Relaxed structures: NiPS3

In a sheet of NiPS3, every P atom was replaced by As or Sb. Each began in the structure of NiPS3, and the atoms and the in-plane lattice relaxed within its symmetry.

A sheet of NiPS3, spin-polarized, not the ground state, relaxed in revPBE (VASP):
10
Lattice="5.8874 -0.0024 0 -2.9416 5.0998 0 0 0 16.0297" pbc="T T F"
S 3.879 -0.002 6.472
S 1.005 1.739 6.472
S -1.938 3.36 6.472
P 0 0 6.927
Ni 2.944 1.698 8.015
Ni 0.001 3.399 8.015
P 0 0 9.103
S 2.008 -0.001 9.558
S -1.003 1.74 9.558
S 1.941 3.359 9.558

A sheet of NiPS3, spin-polarized, not the ground state, relaxed in MS2 (GPAW):
10
Lattice="5.8301 -0.0023 0 -2.913 5.0502 0 0 0 16.0297" pbc="T T F"
S 3.842 -0.002 6.477
S 0.995 1.721 6.477
S -1.92 3.328 6.477
P 0 0 6.945
Ni 2.916 1.682 8.015
Ni 0.001 3.366 8.015
P 0 0 9.085
S 1.988 -0.001 9.552
S -0.993 1.722 9.552
S 1.922 3.326 9.552

A sheet of NiPS3, spin-polarized, not the ground state, relaxed in PBEsol (SIESTA):
10
Lattice="5.7401 -0.0023 0 -2.8681 4.9723 0 0 0 16.0297" pbc="T T F"
S 3.713 -0.001 6.508
S 1.014 1.755 6.508
S -1.855 3.216 6.508
P 0 0 6.927
Ni 2.871 1.656 8.015
Ni 0.001 3.314 8.015
P 0 0 9.103
S 2.027 -0.001 9.522
S -1.013 1.756 9.522
S 1.858 3.215 9.522

A sheet of NiAsS3, unstable to distortion according to a learned potential, relaxed in PBE (GPAW):
10
Lattice="6.2015 -0.0025 0 -3.0986 5.3719 0 0 0 16.1708" pbc="T T F"
As 0 0 6.829
S 3.729 -0.001 6.815
S 1.237 2.141 6.815
S -1.863 3.23 6.815
Ni 3.101 1.789 8.085
Ni 0.001 3.58 8.085
As 0 0 9.342
S 2.472 -0.001 9.356
S -1.235 2.142 9.356
S 1.866 3.229 9.356

A sheet of NiAsS3, unstable to distortion according to a learned potential, relaxed in revPBE (VASP):
10
Lattice="6.2535 -0.0025 0 -3.1246 5.4169 0 0 0 16.1708" pbc="T T F"
As 0 0 6.828
S 3.769 -0.002 6.817
S 1.243 2.151 6.817
S -1.883 3.265 6.817
Ni 3.127 1.804 8.085
Ni 0.001 3.61 8.085
As 0 0 9.343
S 2.484 -0.001 9.354
S -1.241 2.152 9.354
S 1.886 3.263 9.354

A sheet of NiAsS3, unstable to distortion according to a learned potential, relaxed in MS2 (GPAW) (doubtful: a missing or small moment may come from starting with too little spin, or none):
10
Lattice="6.1749 -0.0025 0 -3.0853 5.3488 0 0 0 16.1708" pbc="T T F"
As 0 0 6.837
S 3.716 -0.001 6.825
S 1.23 2.129 6.825
S -1.857 3.219 6.825
Ni 3.088 1.781 8.085
Ni 0.001 3.565 8.085
As 0 0 9.334
S 2.459 -0.001 9.346
S -1.229 2.13 9.346
S 1.859 3.217 9.346

A sheet of NiAsS3, unstable to distortion according to a learned potential, relaxed in PBEsol (SIESTA):
10
Lattice="6.1327 -0.0025 0 -3.0642 5.3123 0 0 0 16.1708" pbc="T T F"
As 0 0 6.825
S 3.655 -0.001 6.81
S 1.24 2.145 6.81
S -1.826 3.166 6.81
Ni 3.067 1.769 8.085
Ni 0.001 3.541 8.085
As 0 0 9.346
S 2.478 -0.001 9.361
S -1.238 2.146 9.361
S 1.829 3.165 9.361

A sheet of NiSbS3, unstable to distortion according to a learned potential, relaxed in PBE (GPAW):
10
Lattice="6.326 -0.0025 0 -3.1608 5.4798 0 0 0 16.3224" pbc="T T F"
Sb 0 0 6.719
S 3.689 -0.001 6.883
S 1.319 2.283 6.883
S -1.843 3.196 6.883
Ni 3.164 1.825 8.161
Ni 0.001 3.652 8.161
S 2.637 -0.001 9.439
S -1.317 2.284 9.439
S 1.846 3.194 9.439
Sb 0 0 9.603

A sheet of NiSbS3, unstable to distortion according to a learned potential, relaxed in revPBE (VASP):
10
Lattice="6.3835 -0.0026 0 -3.1896 5.5296 0 0 0 16.3224" pbc="T T F"
Sb 0 0 6.718
S 3.729 -0.001 6.886
S 1.328 2.298 6.886
S -1.863 3.231 6.886
Ni 3.193 1.841 8.161
Ni 0.001 3.686 8.161
S 2.654 -0.001 9.437
S -1.326 2.299 9.437
S 1.866 3.229 9.437
Sb 0 0 9.605

A sheet of NiSbS3, unstable to distortion according to a learned potential, relaxed in MS2 (GPAW) (doubtful: a missing or small moment may come from starting with too little spin, or none):
10
Lattice="6.285 -0.0025 0 -3.1403 5.4442 0 0 0 16.3224" pbc="T T F"
Sb 0 0 6.726
S 3.676 -0.001 6.886
S 1.305 2.259 6.886
S -1.837 3.184 6.886
Ni 3.143 1.813 8.161
Ni 0.001 3.629 8.161
S 2.609 -0.001 9.437
S -1.304 2.26 9.437
S 1.839 3.183 9.437
Sb 0 0 9.596

A sheet of NiSbS3, unstable to distortion according to a learned potential, relaxed in PBEsol (SIESTA):
10
Lattice="6.2556 -0.0025 0 -3.1257 5.4188 0 0 0 16.3224" pbc="T T F"
Sb 0 0 6.717
S 3.607 -0.001 6.882
S 1.325 2.293 6.882
S -1.802 3.125 6.882
Ni 3.129 1.805 8.161
Ni 0.001 3.612 8.161
S 2.649 -0.001 9.44
S -1.323 2.294 9.44
S 1.805 3.123 9.44
Sb 0 0 9.605

A sheet of NiAsS3, held on the lattice of NiPS3, spin-polarized, relaxed in PBE (GPAW):
10
Lattice="5.8383 -0.0023 0 -2.9171 5.0573 0 0 0 16.0297" pbc="T T F"
S 3.572 -0.001 6.551
S 1.134 1.963 6.551
S -1.785 3.094 6.551
As 0 0 6.76
Ni 2.92 1.684 8.015
Ni 0.001 3.371 8.015
As 0 0 9.269
S 2.267 -0.001 9.479
S -1.133 1.964 9.479
S 1.787 3.092 9.479

A sheet of NiAsS3, held on the lattice of NiPS3, spin-polarized, relaxed in revPBE (VASP) (doubtful):
10
Lattice="5.8813 -0.0024 0 -2.9386 5.0945 0 0 0 16.0297" pbc="T T F"
S 3.71 -0.001 6.44
S 1.086 1.88 6.44
S -1.854 3.214 6.44
As 0 0 6.81
Ni 2.941 1.697 8.015
Ni 0.001 3.396 8.015
As 0 0 9.219
S 2.171 -0.001 9.589
S -1.085 1.881 9.589
S 1.856 3.212 9.589

A sheet of NiAsS3, held on the lattice of NiPS3, spin-polarized, relaxed in MS2 (GPAW) (doubtful):
10
Lattice="5.8311 -0.0023 0 -2.9135 5.051 0 0 0 16.0297" pbc="T T F"
S 3.701 -0.001 6.443
S 1.066 1.845 6.443
S -1.849 3.206 6.443
As 0 0 6.837
Ni 2.916 1.682 8.015
Ni 0.001 3.367 8.015
As 0 0 9.193
S 2.13 -0.001 9.587
S -1.064 1.845 9.587
S 1.852 3.204 9.587

A sheet of NiAsS3, held on the lattice of NiPS3, spin-polarized, relaxed in PBEsol (SIESTA):
10
Lattice="5.7278 -0.0023 0 -2.8619 4.9616 0 0 0 16.0297" pbc="T T F"
S 3.414 -0.001 6.552
S 1.158 2.004 6.552
S -1.706 2.957 6.552
As 0 0 6.74
Ni 2.865 1.652 8.015
Ni 0.001 3.307 8.015
As 0 0 9.289
S 2.314 -0.001 9.478
S -1.156 2.005 9.478
S 1.708 2.956 9.478
